Relaxed structures: SnGeSSe

Biaxial strain was applied to SnGeSSe in the (001) plane. Positive strain is tensile. Indices refer to the conventional cell of the ordered crystal (P21/m). The atoms and the rest of the lattice relaxed, so that the only stress is the imposed one.

SnGeSSe (P21/m), -2% biaxial strain in the (001) plane, relaxed in r2SCAN+rVV10 (VASP):
{"group": "P2_1/m", "cell": {"a": 4.356, "b": 3.82, "c": 11.324, "beta": 90.58}, "sites": [["Ge", "2e", 0.1078, 0.25, 0.8702], ["S", "2e", 0.0183, 0.25, 0.6577], ["Se", "2e", 0.5, 0.75, 0.8581], ["Sn", "2e", 0.3869, 0.25, 0.379]]}

SnGeSSe (P21/m), -2% biaxial strain in the (001) plane, relaxed in rev-vdW-DF2 (Quantum ESPRESSO):
{"group": "P2_1/m", "cell": {"a": 4.21, "b": 3.903, "c": 11.409, "beta": 91.3}, "sites": [["Ge", "2e", 0.1091, 0.25, 0.8684], ["S", "2e", 0.0342, 0.25, 0.6545], ["Se", "2e", 0.4758, 0.25, 0.1384], ["Sn", "2e", 0.3973, 0.25, 0.378]]}

SnGeSSe (P21/m), -1% biaxial strain in the (001) plane, relaxed in r2SCAN+rVV10 (VASP):
{"group": "P2_1/m", "cell": {"a": 4.4, "b": 3.859, "c": 11.269, "beta": 90.6}, "sites": [["Ge", "2e", 0.1104, 0.25, 0.8696], ["S", "2e", 0.0163, 0.25, 0.6565], ["Se", "2e", 0.4971, 0.75, 0.8578], ["Sn", "2e", 0.3824, 0.25, 0.3795]]}

SnGeSSe (P21/m), -1% biaxial strain in the (001) plane, relaxed in rev-vdW-DF2 (Quantum ESPRESSO):
{"group": "P2_1/m", "cell": {"a": 4.253, "b": 3.943, "c": 11.369, "beta": 91.13}, "sites": [["Ge", "2e", 0.1101, 0.25, 0.8684], ["S", "2e", 0.0315, 0.25, 0.6541], ["Se", "2e", 0.4814, 0.25, 0.1386], ["Sn", "2e", 0.3918, 0.25, 0.3781]]}

SnGeSSe (P21/m), +1% biaxial strain in the (001) plane, relaxed in r2SCAN+rVV10 (VASP):
{"group": "P2_1/m", "cell": {"a": 4.489, "b": 3.937, "c": 11.151, "beta": 90.64}, "sites": [["Ge", "2e", 0.115, 0.25, 0.8686], ["S", "2e", 0.0111, 0.25, 0.6545], ["Se", "2e", 0.4903, 0.75, 0.8569], ["Sn", "2e", 0.3746, 0.25, 0.3811]]}

SnGeSSe (P21/m), +1% biaxial strain in the (001) plane, relaxed in rev-vdW-DF2 (Quantum ESPRESSO):
{"group": "P2_1/m", "cell": {"a": 4.339, "b": 4.023, "c": 11.269, "beta": 90.92}, "sites": [["Ge", "2e", 0.1109, 0.25, 0.868], ["S", "2e", 0.0243, 0.25, 0.6529], ["Se", "2e", 0.493, 0.25, 0.139], ["Sn", "2e", 0.3838, 0.25, 0.3787]]}

SnGeSSe (P21/m), +2% biaxial strain in the (001) plane, relaxed in r2SCAN+rVV10 (VASP):
{"group": "P2_1/m", "cell": {"a": 4.533, "b": 3.976, "c": 11.088, "beta": 90.66}, "sites": [["Ge", "2e", 0.1168, 0.25, 0.8685], ["S", "2e", 0.0081, 0.25, 0.6539], ["Se", "2e", 0.4865, 0.75, 0.8565], ["Sn", "2e", 0.3712, 0.25, 0.3819]]}

SnGeSSe (P21/m), +2% biaxial strain in the (001) plane, relaxed in rev-vdW-DF2 (Quantum ESPRESSO):
{"group": "P2_1/m", "cell": {"a": 4.382, "b": 4.062, "c": 11.216, "beta": 90.86}, "sites": [["Ge", "2e", 0.1118, 0.25, 0.8678], ["S", "2e", 0.0205, 0.25, 0.6523], ["Se", "2e", 0.4984, 0.25, 0.1393], ["Sn", "2e", 0.3801, 0.25, 0.3793]]}

SnGeSSe (P21/m), +2% biaxial strain in the (001) plane, other dimensions held, relaxed in r2SCAN+rVV10 (VASP):
{"group": "P2_1/m", "cell": {"a": 4.533, "b": 3.976, "c": 11.212, "beta": 90.69}, "sites": [["Ge", "2e", 0.116, 0.25, 0.8668], ["S", "2e", 0.0081, 0.25, 0.6545], ["Se", "2e", 0.4867, 0.75, 0.8555], ["Sn", "2e", 0.3721, 0.25, 0.3806]]}

SnGeSSe (P21/m), +2% biaxial strain in the (001) plane, other dimensions held, relaxed in rev-vdW-DF2 (Quantum ESPRESSO):
{"group": "P2_1/m", "cell": {"a": 4.382, "b": 4.062, "c": 11.319, "beta": 91.02}, "sites": [["Ge", "2e", 0.1134, 0.25, 0.8655], ["S", "2e", 0.0218, 0.25, 0.652], ["Se", "2e", 0.4955, 0.25, 0.1404], ["Sn", "2e", 0.3803, 0.25, 0.3786]]}
